Relaxed structures: Zn17AgSe18

A second Ag atom was put on Zn sites at different distances from the first, in Ag-doped ZnSe. All runs used one cell of 36 atoms, in which the atoms and the lattice relaxed.

Zn17AgSe18 (R3m), spin-polarized, relaxed in r2SCAN:
{"group": "R3m", "cell": {"a": 12.019, "c": 19.791}, "sites": [["Ag", "3a", 0, 0, 0.5589], ["Se", "3a", 0, 0, 0.0154], ["Se", "3a", 0, 0, 0.3488], ["Se", "3a", 0, 0, 0.6891], ["Se", "9b", 0.2173, 0.4345, 0.1789], ["Se", "9b", 0.2216, 0.4431, 0.517], ["Se", "9b", 0.2221, 0.1111, 0.1817], ["Se", "18c", 0.0014, 0.3345, 0.3481], ["Zn", "3a", 0, 0, 0.2242], ["Zn", "3a", 0, 0, 0.8907], ["Zn", "9b", 0.2212, 0.4423, 0.0562], ["Zn", "9b", 0.222, 0.4439, 0.7237], ["Zn", "9b", 0.222, 0.111, 0.7261], ["Zn", "18c", 0.0005, 0.3348, 0.8905]]}

Zn17AgSe18 (R3m), spin-polarized, relaxed in PBEsol:
{"group": "R3m", "cell": {"a": 11.945, "c": 19.662}, "sites": [["Ag", "3a", 0, 0, 0.5588], ["Se", "3a", 0, 0, 0.0154], ["Se", "3a", 0, 0, 0.3489], ["Se", "3a", 0, 0, 0.6881], ["Se", "9b", 0.2181, 0.4361, 0.1792], ["Se", "9b", 0.2216, 0.4432, 0.517], ["Se", "9b", 0.2221, 0.111, 0.1817], ["Se", "18c", 0.0014, 0.3345, 0.3482], ["Zn", "3a", 0, 0, 0.2243], ["Zn", "3a", 0, 0, 0.8907], ["Zn", "9b", 0.2212, 0.4423, 0.0563], ["Zn", "9b", 0.2218, 0.1109, 0.726], ["Zn", "9b", 0.222, 0.444, 0.7237], ["Zn", "18c", 0.0005, 0.335, 0.8905]]}

Zn17AgSe18 (R3m), spin-polarized, relaxed in r2SCAN+D3(BJ)-ATM:
{"group": "R3m", "cell": {"a": 11.968, "c": 19.714}, "sites": [["Ag", "3a", 0, 0, 0.559], ["Se", "3a", 0, 0, 0.0155], ["Se", "3a", 0, 0, 0.3487], ["Se", "3a", 0, 0, 0.6891], ["Se", "9b", 0.2173, 0.4346, 0.1789], ["Se", "9b", 0.2216, 0.4431, 0.517], ["Se", "9b", 0.2222, 0.1111, 0.1817], ["Se", "18c", 0.0014, 0.3345, 0.3481], ["Zn", "3a", 0, 0, 0.2242], ["Zn", "3a", 0, 0, 0.8908], ["Zn", "9b", 0.2212, 0.4424, 0.0561], ["Zn", "9b", 0.222, 0.4439, 0.7238], ["Zn", "9b", 0.2221, 0.111, 0.7261], ["Zn", "18c", 0.0005, 0.3348, 0.8906]]}

Zn8AgSe9 (P1), close pair, relaxed in r2SCAN:
36
Lattice="-6.0597 -3.4984 6.6592 -5.9961 3.4353 -6.6343 -0.0228 -6.9105 -6.6345" pbc="T T T"
Se -4.029 -4.616 -10.761
Se -5.997 -1.163 -10.784
Se -8.065 -4.663 -10.75
Se -7.921 -2.275 -7.568
Se -5.944 -5.829 -7.494
Se -10.136 -5.837 -7.438
Se -2.024 -5.767 -7.447
Se -4.016 -2.324 -7.413
Se -6.012 1.133 -7.412
Ag -8.014 -4.61 -6.569
Zn -4.022 -4.632 -6.582
Zn -6.009 -1.17 -6.586
Se -6.072 -8.104 -4.113
Se -4.065 -4.639 -4.116
Se -6.067 -1.204 -4.127
Se -2.007 -1.168 -4.127
Se -8.078 -4.646 -3.986
Se -10.054 -1.224 -3.985
Zn -2.007 -5.757 -3.356
Zn -4.029 -2.307 -3.314
Zn -6.003 1.113 -3.314
Zn -10.071 -5.811 -3.223
Zn -6.082 -5.805 -3.235
Zn -8.057 -2.352 -3.182
Se -4.015 -2.221 -0.859
Se -6.119 -5.846 -0.803
Se -8.037 -2.341 -0.723
Zn -6.084 -8.111 0.049
Zn -8.057 -4.671 0.065
Ag -3.994 -4.623 0.066
Zn -10.065 -1.193 0.065
Zn -6.034 -1.185 0.069
Zn -2.017 -1.154 0.052
Zn -6.063 -5.803 3.411
Zn -8.057 -2.353 3.366
Zn -4.063 -2.351 3.399

Zn8AgSe9 (P1), close pair, relaxed in PBEsol:
36
Lattice="-6.019 -3.4749 6.6144 -5.9572 3.4099 -6.5923 -0.0254 -6.8641 -6.5924" pbc="T T T"
Se -8.014 -4.633 -10.681
Se -4.006 -4.585 -10.694
Se -5.959 -1.157 -10.715
Se -7.882 -2.268 -7.51
Se -10.06 -5.793 -7.39
Se -5.919 -5.783 -7.442
Se -2.013 -5.729 -7.401
Se -3.99 -2.31 -7.367
Se -5.973 1.124 -7.367
Ag -7.97 -4.585 -6.529
Zn -4 -4.603 -6.539
Zn -5.974 -1.166 -6.544
Se -6.034 -8.05 -4.088
Se -4.04 -4.609 -4.088
Se -6.028 -1.197 -4.1
Se -1.994 -1.162 -4.101
Se -8.026 -4.615 -3.98
Se -9.987 -1.218 -3.98
Zn -1.995 -5.718 -3.328
Zn -4.002 -2.292 -3.29
Zn -5.963 1.105 -3.29
Zn -10.004 -5.772 -3.206
Zn -6.043 -5.766 -3.217
Zn -8.004 -2.338 -3.165
Se -6.067 -5.801 -0.798
Se -3.988 -2.22 -0.85
Se -7.984 -2.326 -0.722
Zn -6.046 -8.057 0.047
Zn -8.004 -4.641 0.061
Ag -3.975 -4.596 0.063
Zn -9.999 -1.186 0.061
Zn -5.992 -1.177 0.066
Zn -2.006 -1.148 0.053
Zn -8.004 -2.338 3.342
Zn -6.021 -5.762 3.387
Zn -4.035 -2.336 3.375

Zn8AgSe9 (P1), close pair, relaxed in r2SCAN+D3(BJ)-ATM:
36
Lattice="-6.0336 -3.4838 6.6349 -5.9697 3.4198 -6.6103 -0.0235 -6.8797 -6.61" pbc="T T T"
Se -8.03 -4.643 -10.712
Se -4.013 -4.596 -10.722
Se -5.97 -1.158 -10.746
Se -5.921 -5.802 -7.467
Se -7.888 -2.265 -7.544
Se -10.092 -5.812 -7.411
Se -2.015 -5.741 -7.42
Se -3.998 -2.314 -7.386
Se -5.985 1.127 -7.386
Zn -4.006 -4.611 -6.558
Zn -5.984 -1.166 -6.56
Ag -7.983 -4.588 -6.541
Se -6.046 -8.069 -4.098
Se -4.049 -4.619 -4.102
Se -6.042 -1.2 -4.112
Se -1.998 -1.164 -4.112
Se -8.044 -4.627 -3.97
Se -10.011 -1.22 -3.971
Zn -1.999 -5.732 -3.347
Zn -4.011 -2.297 -3.302
Zn -5.977 1.108 -3.301
Zn -10.029 -5.787 -3.21
Zn -6.054 -5.78 -3.223
Zn -8.02 -2.342 -3.169
Se -3.998 -2.212 -0.857
Se -6.091 -5.821 -0.801
Se -8.001 -2.331 -0.72
Zn -6.059 -8.076 0.05
Zn -8.022 -4.651 0.065
Ag -3.978 -4.604 0.069
Zn -10.02 -1.189 0.065
Zn -6.007 -1.179 0.07
Zn -2.008 -1.15 0.052
Zn -6.038 -5.779 3.4
Zn -8.022 -2.343 3.354
Zn -4.045 -2.34 3.387

Zn8AgSe9 (Cm), middle pair, relaxed in r2SCAN:
{"group": "Cm", "cell": {"a": 15.0, "b": 11.987, "c": 9.619, "beta": 106.02}, "sites": [["Ag", "2a", 0.0589, 0.5, 0.442], ["Ag", "2a", 0.4453, 0.5, 0.716], ["Se", "2a", 0.0169, 0, 0.996], ["Se", "2a", 0.0776, 0, 0.592], ["Se", "2a", 0.1885, 0.5, 0.3113], ["Se", "2a", 0.2387, 0.5, 0.9263], ["Se", "2a", 0.3505, 0, 0.651], ["Se", "2a", 0.3965, 0, 0.2565], ["Se", "4b", 0.0152, 0.3338, 0.9864], ["Se", "4b", 0.0691, 0.3253, 0.6037], ["Se", "4b", 0.1823, 0.1684, 0.3172], ["Se", "4b", 0.237, 0.1654, 0.9311], ["Se", "4b", 0.3411, 0.3262, 0.6479], ["Se", "4b", 0.4063, 0.3319, 0.2636], ["Zn", "2a", 0.1157, 0.5, 0.0513], ["Zn", "2a", 0.2263, 0, 0.7743], ["Zn", "2a", 0.2776, 0, 0.3862], ["Zn", "2a", 0.3914, 0.5, 0.1118], ["Zn", "4b", 0.0597, 0.1662, 0.4412], ["Zn", "4b", 0.1125, 0.1662, 0.0543], ["Zn", "4b", 0.2218, 0.3303, 0.7759], ["Zn", "4b", 0.2816, 0.3335, 0.3844], ["Zn", "4b", 0.3905, 0.1659, 0.109], ["Zn", "4b", 0.4459, 0.1687, 0.723]]}

Zn8AgSe9 (Cm), middle pair, relaxed in PBEsol:
{"group": "Cm", "cell": {"a": 14.9, "b": 11.906, "c": 9.555, "beta": 106.04}, "sites": [["Ag", "2a", 0.0587, 0.5, 0.4416], ["Ag", "2a", 0.4454, 0.5, 0.7166], ["Se", "2a", 0.0163, 0, 0.9945], ["Se", "2a", 0.0765, 0, 0.593], ["Se", "2a", 0.1876, 0.5, 0.3123], ["Se", "2a", 0.2387, 0.5, 0.9264], ["Se", "2a", 0.3505, 0, 0.6508], ["Se", "2a", 0.3974, 0, 0.2576], ["Se", "4b", 0.0152, 0.3339, 0.9863], ["Se", "4b", 0.069, 0.3265, 0.6025], ["Se", "4b", 0.1823, 0.1683, 0.3173], ["Se", "4b", 0.2369, 0.1653, 0.9309], ["Se", "4b", 0.3418, 0.3273, 0.6484], ["Se", "4b", 0.4062, 0.332, 0.2637], ["Zn", "2a", 0.1158, 0.5, 0.0514], ["Zn", "2a", 0.2263, 0, 0.774], ["Zn", "2a", 0.2778, 0, 0.3862], ["Zn", "2a", 0.3914, 0.5, 0.1118], ["Zn", "4b", 0.0597, 0.1662, 0.4415], ["Zn", "4b", 0.1125, 0.1661, 0.0542], ["Zn", "4b", 0.2219, 0.3303, 0.7757], ["Zn", "4b", 0.2816, 0.3336, 0.3847], ["Zn", "4b", 0.3905, 0.1658, 0.1089], ["Zn", "4b", 0.446, 0.1688, 0.7227]]}

Zn8AgSe9 (Cm), middle pair, relaxed in r2SCAN+D3(BJ)-ATM:
{"group": "Cm", "cell": {"a": 14.945, "b": 11.924, "c": 9.584, "beta": 106.01}, "sites": [["Ag", "2a", 0.0591, 0.5, 0.4421], ["Ag", "2a", 0.4453, 0.5, 0.7156], ["Se", "2a", 0.0167, 0, 0.9956], ["Se", "2a", 0.0777, 0, 0.5922], ["Se", "2a", 0.1883, 0.5, 0.3111], ["Se", "2a", 0.2388, 0.5, 0.9265], ["Se", "2a", 0.3505, 0, 0.651], ["Se", "2a", 0.3967, 0, 0.257], ["Se", "4b", 0.0151, 0.3338, 0.9864], ["Se", "4b", 0.069, 0.3253, 0.6039], ["Se", "4b", 0.1823, 0.1684, 0.317], ["Se", "4b", 0.2371, 0.1654, 0.9313], ["Se", "4b", 0.3409, 0.3263, 0.6477], ["Se", "4b", 0.4063, 0.332, 0.2638], ["Zn", "2a", 0.1157, 0.5, 0.0511], ["Zn", "2a", 0.2265, 0, 0.7746], ["Zn", "2a", 0.2776, 0, 0.3863], ["Zn", "2a", 0.3914, 0.5, 0.1117], ["Zn", "4b", 0.0597, 0.1664, 0.4409], ["Zn", "4b", 0.1126, 0.1661, 0.0542], ["Zn", "4b", 0.2218, 0.3303, 0.776], ["Zn", "4b", 0.2816, 0.3335, 0.3843], ["Zn", "4b", 0.3906, 0.1658, 0.109], ["Zn", "4b", 0.4459, 0.1688, 0.7232]]}

Zn8AgSe9 (R3m), far pair, relaxed in r2SCAN:
{"group": "R3m", "cell": {"a": 12.018, "c": 19.931}, "sites": [["Ag", "3a", 0, 0, 0.5575], ["Ag", "3a", 0, 0, 0.8924], ["Se", "3a", 0, 0, 0.0222], ["Se", "3a", 0, 0, 0.349], ["Se", "3a", 0, 0, 0.6882], ["Se", "9b", 0.2165, 0.4329, 0.5132], ["Se", "9b", 0.2176, 0.4353, 0.1787], ["Se", "9b", 0.2217, 0.4434, 0.8499], ["Se", "18c", 0.0002, 0.3347, 0.3476], ["Zn", "3a", 0, 0, 0.2248], ["Zn", "9b", 0.221, 0.4419, 0.0559], ["Zn", "9b", 0.2216, 0.4433, 0.3911], ["Zn", "9b", 0.2222, 0.4443, 0.7258], ["Zn", "18c", 0.0005, 0.3337, 0.2243]]}

Zn8AgSe9 (R3m), far pair, relaxed in PBEsol:
{"group": "R3m", "cell": {"a": 11.936, "c": 19.804}, "sites": [["Ag", "3a", 0, 0, 0.5576], ["Ag", "3a", 0, 0, 0.8923], ["Se", "3a", 0, 0, 0.0212], ["Se", "3a", 0, 0, 0.349], ["Se", "3a", 0, 0, 0.6872], ["Se", "9b", 0.2173, 0.4346, 0.5134], ["Se", "9b", 0.2184, 0.4368, 0.179], ["Se", "9b", 0.2218, 0.4435, 0.8499], ["Se", "18c", 0.0002, 0.3347, 0.3477], ["Zn", "3a", 0, 0, 0.2249], ["Zn", "9b", 0.221, 0.442, 0.0561], ["Zn", "9b", 0.2217, 0.4435, 0.3911], ["Zn", "9b", 0.2222, 0.1111, 0.0592], ["Zn", "18c", 0.0005, 0.3338, 0.2243]]}

Zn8AgSe9 (R3m), far pair, relaxed in r2SCAN+D3(BJ)-ATM:
{"group": "R3m", "cell": {"a": 11.965, "c": 19.857}, "sites": [["Ag", "3a", 0, 0, 0.5576], ["Ag", "3a", 0, 0, 0.8924], ["Se", "3a", 0, 0, 0.0221], ["Se", "3a", 0, 0, 0.349], ["Se", "3a", 0, 0, 0.6881], ["Se", "9b", 0.2165, 0.433, 0.5132], ["Se", "9b", 0.2176, 0.4353, 0.1787], ["Se", "9b", 0.2217, 0.4434, 0.8499], ["Se", "18c", 0.0001, 0.3347, 0.3476], ["Zn", "3a", 0, 0, 0.2248], ["Zn", "9b", 0.221, 0.442, 0.0559], ["Zn", "9b", 0.2216, 0.4433, 0.391], ["Zn", "9b", 0.2222, 0.4443, 0.7259], ["Zn", "18c", 0.0005, 0.3337, 0.2244]]}
